Relaxed structures: SnGe

In SnGe, every Sn atom was replaced by Si, Ti or Ta. Each began in the structure of SnGe, and the atoms and the lattice relaxed within its symmetry.

TaGe (P63/mmc), relaxed in PBE (VASP):
{"group": "P6_3/mmc", "cell": {"a": 3.086, "c": 8.263}, "sites": [["Ge", "2c", "1/3", "2/3", 0.25], ["Ta", "2a", 0, 0, 0]]}

TiGe (P63/mmc), held on the lattice of SnGe, relaxed in PBE (VASP):
{"group": "P6_3/mmc", "cell": {"a": 4.111, "c": 6.872}, "sites": [["Ge", "2c", "1/3", "2/3", 0.25], ["Ti", "2a", 0, 0, 0]]}

TiGe (P63/mmc), held on the lattice of SnGe, relaxed in r2SCAN (GPAW):
{"group": "P6_3/mmc", "cell": {"a": 4.052, "c": 6.789}, "sites": [["Ge", "2c", "1/3", "2/3", 0.25], ["Ti", "2a", 0, 0, 0]]}
